Relaxed structures from a DFT study of Fe on Si's site in Si3N4 (P63/m)

They can include metastable forms and reference structures, such as a clean host or a free molecule. Learned potentials proposed many of the starting structures, and made any amorphous part.

A periodic cell (FeN48Si35, charge +2, net moment 2 μB), relaxed in HSE06:
84
Lattice="3.8028 -6.5866 5.8122 -7.6055 0 5.8122 -3.8028 -6.5866 -5.8122" pbc="T T T"
N -2.782 -8.774 -2.174
N -6.196 -6.388 -2.175
N -2.422 -4.612 -2.157
N -1.015 -11.018 -0.796
Si -3.609 -9.268 -0.734
N -5.181 -8.56 -0.723
N -9.029 -6.792 -0.725
N -1.419 -6.784 -0.72
Si -6.214 -5.442 -0.719
Si -1.582 -5.046 -0.702
N -4.825 -4.4 -0.71
N -1.377 -1.977 -0.736
Fe -0.233 -10.538 0.725
N -7.605 -8.776 0.748
N -2.794 -8.78 0.728
N 0.003 -8.767 0.722
Si -6.013 -8.107 0.729
Si -8.989 -7.745 0.728
Si -1.491 -7.684 0.729
N -6.195 -6.384 0.73
N -2.429 -4.613 0.737
Si -4.015 -3.909 0.742
N -3.798 -2.196 0.703
Si -2.202 -1.535 0.724
Si -2.463 -12.054 2.184
Si -5.397 -11.663 2.154
N -3.803 -10.981 2.179
N -1.015 -11.02 2.244
Si -3.607 -9.267 2.188
N -5.184 -8.558 2.188
N -9.034 -6.792 2.186
N -1.415 -6.784 2.177
Si -6.212 -5.438 2.178
Si 1.381 -5.416 2.179
Si -9.172 -5.078 2.237
Si -1.59 -5.044 2.187
N -7.604 -4.395 2.179
N -4.827 -4.403 2.184
N 0.003 -4.389 2.181
Si -7.37 -2.682 2.182
Si 0.212 -2.672 2.176
N -1.374 -1.975 2.18
N -6.224 -11.199 3.611
Si -7.791 -10.489 3.578
N -2.777 -8.775 3.628
N 0.003 -8.774 3.555
Si -6.002 -8.089 3.636
Si 1.611 -8.102 3.626
Si -9.009 -7.739 3.64
Si -1.393 -7.735 3.628
N -6.198 -6.377 3.635
N 1.414 -6.383 3.624
N -2.43 -4.614 3.632
Si -4.016 -3.909 3.633
N -6.583 -2.176 3.632
N -3.803 -2.195 3.634
Si -2.209 -1.532 3.633
Si -5.182 -1.159 3.627
Si -0.189 -10.491 3.683
N -7.607 -8.77 3.704
Si -5.37 -11.669 5.029
N -3.8 -10.983 5.084
Si -3.57 -9.27 5.085
N -5.163 -8.562 5.083
N -1.397 -6.796 5.077
Si 1.338 -5.462 5.082
Si -6.22 -5.418 5.077
Si -1.6 -5.071 5.078
N -7.6 -4.387 5.089
N -4.821 -4.406 5.081
N -0.002 -4.395 5.087
Si -7.389 -2.67 5.086
N -6.206 -11.179 6.54
N -2.778 -8.767 6.537
Si -5.902 -8.058 6.537
Si -1.374 -7.742 6.533
N -6.19 -6.377 6.536
N 1.424 -6.388 6.536
N -2.428 -4.615 6.527
Si -4.011 -3.905 6.521
N -6.588 -2.171 6.539
N -5.163 -8.565 7.988
N -1.398 -6.795 7.986
N -4.82 -4.402 7.972

A periodic cell (FeN48Si35, charge +1, net moment 1 μB), relaxed in HSE06:
84
Lattice="3.8028 -6.5866 5.8122 -7.6055 0 5.8122 -3.8028 -6.5866 -5.8122" pbc="T T T"
N -2.777 -8.77 -2.177
N -6.19 -6.378 -2.18
N -2.422 -4.607 -2.17
N -1.008 -11.007 -0.753
Si -3.598 -9.261 -0.732
N -5.174 -8.553 -0.727
N -9.021 -6.789 -0.732
N -1.418 -6.784 -0.726
Si -6.217 -5.43 -0.724
Si -1.584 -5.053 -0.715
N -4.818 -4.403 -0.721
N -1.369 -1.971 -0.73
Fe -0.219 -10.463 0.725
N -7.603 -8.775 0.73
N -2.786 -8.771 0.728
N -0.004 -8.764 0.724
Si -6.012 -8.101 0.724
Si -8.983 -7.736 0.724
Si -1.438 -7.706 0.726
N -6.192 -6.377 0.726
N -2.425 -4.611 0.732
Si -4.012 -3.907 0.735
N -3.796 -2.193 0.719
Si -2.201 -1.53 0.727
Si -2.441 -12.037 2.175
Si -5.392 -11.652 2.165
N -3.797 -10.977 2.175
N -1.008 -11.008 2.203
Si -3.6 -9.261 2.185
N -5.177 -8.55 2.18
N -9.025 -6.79 2.183
N -1.415 -6.786 2.179
Si -6.219 -5.427 2.176
Si 1.388 -5.421 2.181
Si -9.189 -5.071 2.205
Si -1.587 -5.052 2.185
N -7.609 -4.39 2.177
N -4.821 -4.406 2.182
N 0.007 -4.39 2.181
Si -7.38 -2.675 2.18
Si 0.218 -2.674 2.176
N -1.367 -1.971 2.182
N -6.224 -11.197 3.62
Si -7.794 -10.481 3.6
N -2.775 -8.769 3.629
N 0.007 -8.769 3.608
Si -6.006 -8.092 3.631
Si 1.606 -8.102 3.632
Si -8.991 -7.739 3.634
Si -1.381 -7.735 3.633
N -6.195 -6.373 3.63
N 1.42 -6.378 3.632
N -2.425 -4.608 3.633
Si -4.012 -3.906 3.632
N -6.582 -2.173 3.632
N -3.799 -2.192 3.631
Si -2.208 -1.521 3.632
Si -5.179 -1.155 3.626
Si -0.19 -10.48 3.661
N -7.601 -8.769 3.652
Si -5.384 -11.66 5.057
N -3.803 -10.978 5.084
Si -3.58 -9.264 5.084
N -5.168 -8.554 5.082
N -1.402 -6.79 5.084
Si -6.219 -5.423 5.08
Si 1.361 -5.447 5.089
Si -1.592 -5.064 5.081
N -7.6 -4.388 5.088
N -4.818 -4.407 5.083
N 0.005 -4.39 5.09
Si -7.386 -2.671 5.086
N -6.222 -11.192 6.537
N -2.779 -8.761 6.536
Si -5.957 -8.083 6.537
Si -1.374 -7.741 6.537
N -6.189 -6.376 6.538
N 1.421 -6.386 6.537
N -2.424 -4.612 6.531
Si -4.008 -3.903 6.528
N -6.58 -2.17 6.538
N -5.167 -8.556 7.99
N -1.401 -6.787 7.987
N -4.815 -4.403 7.981

A periodic cell (FeN48Si35, net moment 4 μB), relaxed in HSE06:
84
Lattice="3.8028 -6.5866 5.8122 -7.6055 0 5.8122 -3.8028 -6.5866 -5.8122" pbc="T T T"
N -2.786 -8.757 -2.179
N -6.224 -6.403 -2.165
N -2.416 -4.605 -2.173
N -1.087 -11.013 -0.842
Si -3.594 -9.271 -0.731
N -5.175 -8.559 -0.724
N -9.014 -6.785 -0.729
N -1.422 -6.785 -0.728
Si -6.209 -5.439 -0.722
Si -1.587 -5.057 -0.721
N -4.803 -4.428 -0.689
N -1.37 -1.967 -0.729
Fe -0.233 -10.496 0.726
N -7.606 -8.778 0.72
N -2.783 -8.769 0.725
N 0.025 -8.702 0.725
Si -6.013 -8.109 0.727
Si -8.982 -7.732 0.725
Si -1.41 -7.721 0.726
N -6.193 -6.385 0.733
N -2.414 -4.61 0.735
Si -4.001 -3.913 0.744
N -3.795 -2.196 0.729
Si -2.206 -1.515 0.726
Si -2.457 -12.031 2.199
Si -5.41 -11.654 2.17
N -3.825 -10.98 2.171
Si -3.593 -9.269 2.182
N -5.175 -8.558 2.179
N -9.014 -6.787 2.182
N -1.42 -6.787 2.181
Si -6.209 -5.439 2.184
Si 1.386 -5.43 2.176
Si -9.168 -5.059 2.197
Si -1.584 -5.06 2.186
N -7.578 -4.392 2.202
N -4.81 -4.419 2.186
N 0.007 -4.389 2.182
Si -7.376 -2.678 2.185
Si 0.215 -2.671 2.178
N -1.371 -1.969 2.18
N -1.082 -11.02 2.294
N -6.232 -11.199 3.626
Si -7.825 -10.501 3.599
N -7.606 -8.783 3.63
N -2.78 -8.759 3.627
N -0.001 -8.794 3.633
Si -6.011 -8.112 3.632
Si 1.59 -8.12 3.628
Si -8.987 -7.741 3.632
Si -1.374 -7.745 3.63
N -6.191 -6.387 3.636
N 1.377 -6.402 3.613
N -2.429 -4.616 3.632
Si -4.011 -3.911 3.63
N -6.578 -2.171 3.637
N -3.803 -2.199 3.629
Si -2.212 -1.531 3.636
Si -5.177 -1.152 3.633
Si -0.214 -10.511 3.666
Si -5.368 -11.644 5.066
N -3.776 -10.978 5.065
Si -3.574 -9.266 5.081
N -5.159 -8.559 5.08
N -1.409 -6.796 5.084
Si -6.222 -5.429 5.08
Si 1.346 -5.445 5.065
Si -1.604 -5.071 5.084
N -7.6 -4.388 5.093
N -4.824 -4.409 5.072
N -0.021 -4.395 5.087
Si -7.389 -2.67 5.087
N -6.144 -11.185 6.538
N -2.775 -8.765 6.539
Si -5.964 -8.094 6.536
Si -1.373 -7.744 6.538
N -6.176 -6.377 6.532
N 1.399 -6.377 6.538
N -2.441 -4.623 6.53
Si -4.018 -3.907 6.518
N -6.584 -2.166 6.54
N -5.158 -8.559 7.994
N -1.411 -6.792 7.989
N -4.82 -4.411 7.957

A periodic cell (FeN48Si35, charge -1, net moment 5 μB), relaxed in HSE06:
84
Lattice="3.8028 -6.5866 5.8122 -7.6055 0 5.8122 -3.8028 -6.5866 -5.8122" pbc="T T T"
N -2.789 -8.75 -2.178
N -6.244 -6.417 -2.154
N -2.408 -4.596 -2.182
N -1.108 -11.031 -0.88
Si -3.582 -9.275 -0.724
N -5.171 -8.565 -0.722
N -8.996 -6.804 -0.739
N -1.439 -6.771 -0.732
Si -6.209 -5.44 -0.722
Si -1.586 -5.05 -0.732
N -4.794 -4.441 -0.682
N -1.373 -1.96 -0.734
Fe -0.261 -10.509 0.728
N -7.6 -8.779 0.715
N -2.78 -8.76 0.727
N 0.02 -8.638 0.732
Si -6.007 -8.11 0.73
Si -8.977 -7.73 0.727
Si -1.38 -7.712 0.728
N -6.191 -6.387 0.736
N -2.403 -4.595 0.734
Si -3.997 -3.916 0.742
N -3.797 -2.198 0.73
Si -2.209 -1.511 0.723
Si -2.452 -12.035 2.209
Si -5.411 -11.657 2.177
N -3.828 -10.986 2.168
Si -3.585 -9.275 2.179
N -5.172 -8.56 2.182
N -8.993 -6.801 2.193
N -1.447 -6.772 2.19
Si -6.21 -5.437 2.186
Si 1.396 -5.422 2.174
Si -9.172 -5.071 2.175
Si -1.58 -5.053 2.188
N -7.574 -4.393 2.208
N -4.803 -4.426 2.184
N 0.011 -4.381 2.184
Si -7.389 -2.679 2.181
Si 0.218 -2.665 2.18
N -1.371 -1.965 2.179
N -1.103 -11.041 2.334
N -6.227 -11.207 3.63
Si -7.824 -10.508 3.611
N -7.6 -8.786 3.63
N -2.788 -8.755 3.631
N -0.01 -8.8 3.647
Si -6.01 -8.115 3.641
Si 1.577 -8.124 3.615
Si -8.979 -7.744 3.643
Si -1.379 -7.745 3.626
N -6.184 -6.385 3.639
N 1.351 -6.411 3.6
N -2.423 -4.605 3.636
Si -4.006 -3.912 3.626
N -6.58 -2.17 3.632
N -3.8 -2.207 3.616
Si -2.212 -1.535 3.639
Si -5.173 -1.158 3.627
Si -0.219 -10.522 3.659
Si -5.369 -11.66 5.085
N -3.773 -10.98 5.059
Si -3.585 -9.267 5.082
N -5.161 -8.549 5.088
N -1.418 -6.798 5.084
Si -6.213 -5.419 5.082
Si 1.352 -5.448 5.052
Si -1.602 -5.072 5.088
N -7.596 -4.381 5.091
N -4.819 -4.394 5.066
N -0.024 -4.399 5.088
Si -7.392 -2.664 5.083
N -6.121 -11.242 6.536
N -2.777 -8.771 6.538
Si -6.006 -8.073 6.536
Si -1.378 -7.748 6.534
N 1.394 -6.379 6.536
N -6.135 -6.34 6.53
N -2.442 -4.628 6.533
Si -4.015 -3.906 6.519
N -6.585 -2.159 6.537
N -5.161 -8.548 7.987
N -1.414 -6.797 7.984
N -4.814 -4.399 7.956

A periodic cell (FeN48Si35, charge -2, net moment 4 μB), relaxed in HSE06:
84
Lattice="3.8028 -6.5866 5.8122 -7.6055 0 5.8122 -3.8028 -6.5866 -5.8122" pbc="T T T"
N -2.795 -8.74 -2.178
N -6.264 -6.431 -2.151
N -2.395 -4.584 -2.182
N -1.138 -11.035 -0.939
Si -3.577 -9.283 -0.722
N -5.171 -8.57 -0.723
N -8.988 -6.811 -0.748
N -1.456 -6.761 -0.735
Si -6.202 -5.441 -0.73
Si -1.582 -5.044 -0.737
N -4.78 -4.453 -0.668
N -1.373 -1.958 -0.736
Fe -0.3 -10.501 0.728
N -7.598 -8.778 0.708
N -2.793 -8.745 0.728
N 0.013 -8.581 0.738
Si -6.005 -8.11 0.73
Si -8.974 -7.721 0.728
Si -1.381 -7.704 0.73
N -6.188 -6.388 0.737
N -2.391 -4.585 0.737
Si -3.99 -3.92 0.745
N -3.798 -2.201 0.734
Si -2.21 -1.508 0.721
Si -2.442 -12.029 2.208
Si -5.411 -11.658 2.178
N -3.834 -10.989 2.156
Si -3.582 -9.282 2.177
N -5.173 -8.562 2.183
N -8.981 -6.807 2.201
N -1.472 -6.763 2.197
Si -6.208 -5.44 2.188
Si 1.409 -5.42 2.179
Si -9.175 -5.07 2.161
Si -1.573 -5.049 2.192
N -7.565 -4.395 2.218
N -4.794 -4.436 2.185
N 0.018 -4.378 2.187
Si -7.393 -2.683 2.18
Si 0.22 -2.662 2.181
N -1.371 -1.966 2.178
N -1.129 -11.053 2.394
N -6.22 -11.208 3.627
Si -7.822 -10.512 3.615
N -7.597 -8.785 3.624
N -2.795 -8.749 3.631
Si -6.01 -8.119 3.645
Si 1.568 -8.128 3.609
Si -8.976 -7.745 3.649
Si -1.382 -7.747 3.623
N -6.178 -6.386 3.643
N 1.33 -6.421 3.591
N -2.418 -4.599 3.639
Si -4.003 -3.916 3.624
N -6.579 -2.171 3.631
N -3.801 -2.214 3.608
Si -2.214 -1.537 3.641
Si -5.169 -1.161 3.623
Si -0.218 -10.531 3.658
N -0.016 -8.803 3.663
N -3.762 -10.983 5.047
Si 1.363 -5.442 5.049
Si -5.371 -11.66 5.097
Si -3.59 -9.272 5.08
N -5.159 -8.547 5.09
N -1.428 -6.801 5.085
Si -6.206 -5.418 5.086
Si -1.601 -5.075 5.09
N -7.589 -4.378 5.097
N -4.815 -4.389 5.061
N -0.03 -4.402 5.091
Si -7.391 -2.661 5.084
N -6.094 -11.27 6.534
N -2.776 -8.777 6.538
Si -6.022 -8.075 6.538
Si -1.379 -7.752 6.533
N 1.385 -6.383 6.534
N -6.108 -6.329 6.531
N -2.445 -4.63 6.531
Si -4.012 -3.904 6.515
N -6.584 -2.153 6.538
N -4.806 -4.392 7.945
N -5.158 -8.547 7.988
N -1.42 -6.802 7.981

A periodic cell (FeN48Si35, charge -3, net moment 3 μB), relaxed in HSE06:
84
Lattice="3.8028 -6.5866 5.8122 -7.6055 0 5.8122 -3.8028 -6.5866 -5.8122" pbc="T T T"
N -2.789 -8.729 -2.184
N -6.203 -6.421 -2.185
N -2.368 -4.607 -2.157
N -1.141 -10.975 -0.831
N -8.97 -6.813 -0.751
Si -6.149 -5.412 -0.763
N -4.727 -4.45 -0.773
Si -3.565 -9.272 -0.719
N -5.171 -8.577 -0.734
N -1.412 -6.782 -0.725
Si -1.568 -5.069 -0.722
N -1.359 -1.95 -0.731
N -7.576 -8.769 0.708
N -2.805 -8.717 0.71
Si -1.35 -7.752 0.732
Si -8.951 -7.719 0.729
N -6.155 -6.383 0.707
N -2.383 -4.592 0.734
Si -3.981 -3.929 0.671
N -3.791 -2.202 0.723
Si -2.206 -1.507 0.719
N 0.022 -8.652 0.765
Si -5.955 -8.121 0.755
Fe -0.231 -10.683 1.04
N -3.989 -11.053 2.137
N -4.783 -4.424 2.144
Si -2.581 -12.021 2.203
Si -3.394 -9.428 2.199
N -5.113 -8.604 2.18
N -8.973 -6.804 2.198
N -1.443 -6.767 2.191
Si -6.189 -5.442 2.165
Si 1.411 -5.42 2.179
Si -9.179 -5.062 2.176
Si -1.575 -5.061 2.187
N -7.551 -4.403 2.217
N 0.017 -4.381 2.187
Si -7.389 -2.692 2.185
Si 0.231 -2.666 2.182
N -1.364 -1.976 2.17
N -1.634 -10.648 2.408
Si -0.201 -10.492 3.411
N -6.283 -11.249 3.649
N -7.577 -8.779 3.621
Si -5.966 -8.139 3.614
Si 1.575 -8.113 3.613
Si -8.954 -7.746 3.65
Si -1.378 -7.732 3.635
N -6.148 -6.39 3.624
N 1.367 -6.398 3.608
N -2.426 -4.61 3.635
Si -4.006 -3.913 3.6
N -6.575 -2.186 3.64
N -3.792 -2.208 3.598
Si -2.201 -1.54 3.633
Si -5.175 -1.174 3.628
Si -7.857 -10.494 3.685
N -0.006 -8.765 3.668
N -2.829 -8.658 3.675
N -3.745 -10.982 5.014
N -4.833 -4.368 5.045
Si -5.356 -11.658 5.077
Si -3.592 -9.258 5.082
N -5.169 -8.565 5.097
N -1.409 -6.787 5.1
Si -6.2 -5.433 5.075
Si 1.378 -5.411 5.061
Si -1.611 -5.069 5.096
N -7.578 -4.388 5.108
N -0.039 -4.394 5.093
Si -7.385 -2.672 5.091
N -6.051 -11.261 6.522
N -2.774 -8.785 6.543
Si -6.04 -8.103 6.543
Si -1.379 -7.764 6.528
N 1.397 -6.376 6.547
N -6.102 -6.34 6.53
N -2.516 -4.669 6.514
Si -4.045 -3.885 6.519
N -6.57 -2.152 6.539
N -5.144 -8.54 7.996
N -1.455 -6.83 7.984
Si -1.732 -5.109 7.989
N -4.824 -4.367 7.972

A periodic cell (FeN48Si35, charge -4, net moment 2 μB), relaxed in HSE06:
84
Lattice="3.8028 -6.5866 5.8122 -7.6055 0 5.8122 -3.8028 -6.5866 -5.8122" pbc="T T T"
N -2.789 -8.729 -2.186
N -6.165 -6.382 -2.229
N -2.35 -4.577 -2.152
N -1.105 -11.027 -0.83
N -8.969 -6.81 -0.75
Si -6.162 -5.408 -0.794
N -4.729 -4.464 -0.761
Si -3.575 -9.261 -0.718
N -5.178 -8.569 -0.75
N -1.398 -6.784 -0.725
Si -1.561 -5.067 -0.73
N -1.35 -1.974 -0.739
N -7.577 -8.771 0.706
N -2.816 -8.698 0.703
Si -5.95 -8.123 0.749
Si -1.351 -7.762 0.736
Si -8.949 -7.717 0.728
N -6.164 -6.383 0.695
N -2.377 -4.602 0.734
Si -3.984 -3.954 0.676
N -3.807 -2.238 0.736
Si -2.23 -1.529 0.696
N -0.008 -8.702 0.796
Fe -0.412 -10.81 1.137
Si -2.353 -11.952 2.101
N -3.905 -11.076 2.072
Si -3.333 -9.444 2.227
N -5.122 -8.616 2.177
N -8.962 -6.806 2.2
N -1.432 -6.77 2.195
Si -6.199 -5.449 2.158
Si -9.201 -5.06 2.173
Si -1.566 -5.066 2.186
N -7.561 -4.403 2.202
N -4.783 -4.439 2.154
N 0.025 -4.379 2.174
Si -7.393 -2.691 2.185
Si 0.227 -2.661 2.178
N -1.369 -1.977 2.153
N -1.731 -10.4 2.562
Si -0.22 -10.465 3.431
N -6.243 -11.238 3.636
N -7.585 -8.793 3.625
Si -5.97 -8.154 3.609
Si 1.579 -8.109 3.618
Si -8.952 -7.749 3.649
N -6.152 -6.4 3.618
N 1.379 -6.396 3.582
N -2.416 -4.608 3.632
Si -3.995 -3.909 3.602
N -6.569 -2.194 3.64
N -3.786 -2.199 3.6
Si -2.195 -1.5 3.612
Si -5.171 -1.166 3.625
Si -7.834 -10.517 3.685
N 0.003 -8.74 3.709
N -2.897 -8.552 3.713
Si -1.389 -7.725 3.652
N -3.757 -10.963 5.029
N -4.815 -4.38 5.049
Si -5.375 -11.649 5.101
Si -3.613 -9.233 5.095
N -5.209 -8.584 5.11
N -1.408 -6.775 5.112
Si -6.187 -5.447 5.072
Si 1.379 -5.431 5.053
Si -1.593 -5.06 5.098
N -7.562 -4.398 5.109
N -0.024 -4.384 5.057
Si -7.378 -2.682 5.089
N -6.123 -11.282 6.535
Si -1.368 -7.76 6.535
N -6.109 -6.361 6.522
N 1.284 -6.444 6.467
N -2.486 -4.655 6.52
Si -4.022 -3.892 6.524
N -6.563 -2.159 6.536
N -2.781 -8.773 6.551
Si -6.077 -8.139 6.553
N -5.155 -8.554 7.997
N -1.466 -6.831 7.987
Si -6.188 -5.426 7.975
Si -1.65 -5.098 7.982
N -4.811 -4.379 7.968

A periodic cell (FeN48Si35, charge +1, net moment 3 μB), relaxed in HSE06:
84
Lattice="3.8028 -6.5866 5.8122 -7.6055 0 5.8122 -3.8028 -6.5866 -5.8122" pbc="T T T"
N -2.785 -8.764 -2.176
N -6.228 -6.408 -2.162
N -2.421 -4.608 -2.169
N -1.071 -11.049 -0.817
Si -3.6 -9.275 -0.732
N -5.178 -8.565 -0.72
N -9.019 -6.789 -0.725
N -1.416 -6.777 -0.722
Si -6.218 -5.448 -0.721
Si -1.583 -5.042 -0.716
N -4.818 -4.42 -0.71
N -1.381 -1.973 -0.738
Fe -0.234 -10.531 0.727
N -7.606 -8.777 0.748
N -2.778 -8.779 0.728
N 0.055 -8.707 0.721
Si -6.013 -8.108 0.731
Si -8.986 -7.734 0.729
Si -1.455 -7.687 0.727
N -6.193 -6.386 0.734
N -2.423 -4.611 0.733
Si -4.013 -3.918 0.734
N -3.8 -2.204 0.701
Si -2.209 -1.531 0.723
Si -2.472 -12.06 2.195
Si -5.409 -11.661 2.167
N -3.82 -10.984 2.176
Si -3.6 -9.275 2.185
N -5.181 -8.559 2.187
N -9.016 -6.79 2.189
N -1.415 -6.782 2.177
Si -6.211 -5.438 2.181
Si 1.385 -5.413 2.181
Si -9.172 -5.063 2.209
Si -1.586 -5.045 2.185
N -7.587 -4.392 2.194
N -4.818 -4.412 2.18
N 0.005 -4.382 2.182
Si -7.363 -2.681 2.184
Si 0.211 -2.666 2.176
N -1.378 -1.975 2.18
N -1.069 -11.058 2.267
N -0.003 -8.794 3.545
N -6.231 -11.2 3.624
Si -7.815 -10.506 3.611
N -2.775 -8.773 3.625
Si -6 -8.096 3.64
Si 1.599 -8.112 3.617
Si -9.001 -7.736 3.641
Si -1.386 -7.742 3.624
N -6.195 -6.379 3.639
N 1.374 -6.401 3.608
N -2.431 -4.616 3.63
Si -4.016 -3.911 3.628
N -6.578 -2.172 3.637
N -3.804 -2.201 3.63
Si -2.214 -1.536 3.638
Si -5.177 -1.152 3.631
Si -0.213 -10.521 3.655
N -7.606 -8.776 3.718
Si -5.373 -11.653 5.058
N -3.787 -10.981 5.074
Si -3.564 -9.273 5.083
N -5.146 -8.545 5.082
N -1.401 -6.801 5.076
Si 1.332 -5.468 5.07
Si -6.217 -5.409 5.076
Si -1.605 -5.074 5.081
N -7.6 -4.38 5.089
N -4.821 -4.394 5.077
N -0.016 -4.398 5.086
Si -7.39 -2.662 5.086
N -6.149 -11.161 6.541
N -2.771 -8.769 6.537
Si -5.887 -8.033 6.536
Si -1.371 -7.744 6.534
N 1.389 -6.396 6.536
N -6.158 -6.348 6.533
N -2.439 -4.625 6.53
Si -4.016 -3.906 6.527
N -6.588 -2.163 6.539
N -5.146 -8.549 7.989
N -1.404 -6.795 7.985
N -4.822 -4.394 7.978

A periodic cell (FeN48Si35, charge +2, net moment 2 μB), relaxed in DD-RSH-CAM:
84
Lattice="3.8028 -6.5866 5.8122 -7.6055 0 5.8122 -3.8028 -6.5866 -5.8122" pbc="T T T"
N -2.795 -8.749 -2.169
N -6.255 -6.399 -2.164
N -2.397 -4.601 -2.16
Si -4.009 -3.952 -2.144
N -1.051 -11.053 -0.863
Si -3.607 -9.19 -0.727
N -5.191 -8.551 -0.722
N -9.036 -6.804 -0.728
N -1.421 -6.772 -0.727
Si -6.199 -5.442 -0.723
Si -1.578 -5.04 -0.703
N -4.797 -4.431 -0.69
N -1.388 -1.978 -0.738
Fe -0.27 -10.495 0.738
N -7.607 -8.774 0.74
N -2.78 -8.76 0.724
N 0.035 -8.653 0.722
Si -6.025 -8.093 0.733
Si -8.993 -7.75 0.729
Si -1.458 -7.658 0.729
N -6.202 -6.374 0.735
Si -3.996 -3.92 0.744
N -3.801 -2.206 0.707
Si -2.215 -1.533 0.721
N -2.401 -4.603 0.75
N -3.817 -10.987 2.054
Si -2.439 -12.052 2.192
Si -3.613 -9.264 2.173
N -5.189 -8.554 2.183
N -9.022 -6.805 2.19
N -1.425 -6.781 2.192
Si -6.196 -5.434 2.183
Si 1.409 -5.407 2.192
Si -1.588 -5.054 2.201
N -7.581 -4.39 2.196
N -4.807 -4.414 2.183
Si -7.378 -2.677 2.184
Si 0.199 -2.652 2.188
N -1.388 -1.973 2.183
N -1.061 -11.067 2.309
Si -9.131 -5.096 2.255
N 0.01 -4.381 2.288
N -6.198 -11.193 3.603
Si -7.799 -10.509 3.6
N -2.793 -8.779 3.615
N -0.011 -8.81 3.551
Si -6.008 -8.089 3.639
Si 1.581 -8.131 3.619
Si -1.39 -7.766 3.62
Si -8.99 -7.745 3.648
N -6.196 -6.371 3.642
N 1.369 -6.414 3.603
N -2.432 -4.614 3.639
Si -4.019 -3.903 3.627
N -6.593 -2.176 3.636
N -3.811 -2.199 3.627
Si -2.232 -1.521 3.632
Si -5.192 -1.167 3.623
N -7.6 -8.779 3.713
Si -5.329 -11.686 5.006
N -3.777 -10.975 5.043
Si -3.579 -9.261 5.078
N -5.166 -8.549 5.089
N -1.417 -6.824 5.076
Si 1.436 -5.504 5.058
Si -6.211 -5.397 5.077
Si -1.679 -5.13 5.081
N -7.598 -4.38 5.118
N -4.818 -4.386 5.07
N -0.016 -4.407 5.098
Si -7.401 -2.663 5.089
N -6.084 -11.179 6.536
N -2.785 -8.78 6.535
Si -5.902 -8.008 6.539
Si -1.38 -7.768 6.537
N 1.407 -6.392 6.531
N -6.154 -6.323 6.538
N -2.448 -4.632 6.521
Si -4.022 -3.898 6.518
N -6.6 -2.17 6.548
N -5.17 -8.565 7.982
N -1.412 -6.806 7.979
Si -1.607 -5.091 7.956
N -4.806 -4.388 7.967

A periodic cell (FeN48Si35, charge +1, net moment 3 μB), relaxed in DD-RSH-CAM:
84
Lattice="3.8028 -6.5866 5.8122 -7.6055 0 5.8122 -3.8028 -6.5866 -5.8122" pbc="T T T"
N -2.797 -8.758 -2.174
N -6.24 -6.401 -2.152
N -2.399 -4.603 -2.165
Si -4.011 -3.94 -2.148
N -1.069 -11.053 -0.867
Si -3.607 -9.277 -0.73
N -5.181 -8.558 -0.723
N -9.026 -6.799 -0.73
N -1.426 -6.773 -0.727
Si -6.194 -5.439 -0.718
Si -1.578 -5.039 -0.708
N -4.797 -4.419 -0.688
N -1.386 -1.963 -0.738
Fe -0.282 -10.503 0.726
N -7.602 -8.771 0.738
N -2.786 -8.771 0.729
N 0.027 -8.658 0.725
Si -6.011 -8.102 0.727
Si -8.986 -7.747 0.726
Si -1.479 -7.662 0.731
N -6.189 -6.377 0.737
N -2.408 -4.606 0.741
Si -3.993 -3.906 0.744
N -3.796 -2.193 0.708
Si -2.21 -1.508 0.725
Si -2.45 -12.042 2.204
Si -5.399 -11.659 2.154
N -3.816 -10.983 2.174
Si -3.608 -9.275 2.186
N -5.187 -8.553 2.186
N -9.02 -6.803 2.19
N -1.428 -6.775 2.187
Si -6.19 -5.43 2.182
Si 1.396 -5.402 2.183
Si -1.579 -5.041 2.194
N -7.575 -4.384 2.196
N -4.803 -4.407 2.185
N 0.01 -4.377 2.181
Si -7.372 -2.669 2.182
Si 0.204 -2.66 2.178
N -1.379 -1.962 2.182
N -1.065 -11.066 2.318
Si -9.125 -5.093 2.252
N -6.212 -11.198 3.615
Si -7.813 -10.516 3.599
N -2.786 -8.761 3.624
N -0.006 -8.798 3.552
Si -6.011 -8.094 3.638
Si 1.585 -8.108 3.618
Si -9.004 -7.752 3.649
Si -1.386 -7.745 3.627
N -6.189 -6.372 3.636
N 1.366 -6.402 3.599
N -2.422 -4.609 3.634
Si -4 -3.904 3.629
N -6.589 -2.166 3.634
N -3.807 -2.195 3.628
Si -2.219 -1.524 3.638
Si -5.183 -1.16 3.618
N -7.606 -8.78 3.71
Si -5.325 -11.678 5.009
N -3.773 -10.971 5.073
Si -3.57 -9.257 5.079
N -5.165 -8.554 5.088
N -1.406 -6.803 5.078
Si 1.354 -5.451 5.056
Si -6.209 -5.397 5.071
Si -1.595 -5.076 5.079
N -7.596 -4.375 5.089
N -4.812 -4.389 5.07
N -0.013 -4.398 5.085
Si -7.401 -2.656 5.085
N -6.084 -11.178 6.539
N -2.781 -8.765 6.535
Si -5.905 -8.012 6.535
Si -1.373 -7.746 6.532
N 1.401 -6.376 6.534
N -6.147 -6.328 6.529
N -2.43 -4.624 6.523
Si -4.001 -3.902 6.516
N -6.595 -2.157 6.538
N -5.167 -8.56 7.979
N -1.409 -6.795 7.981
N -4.807 -4.392 7.955
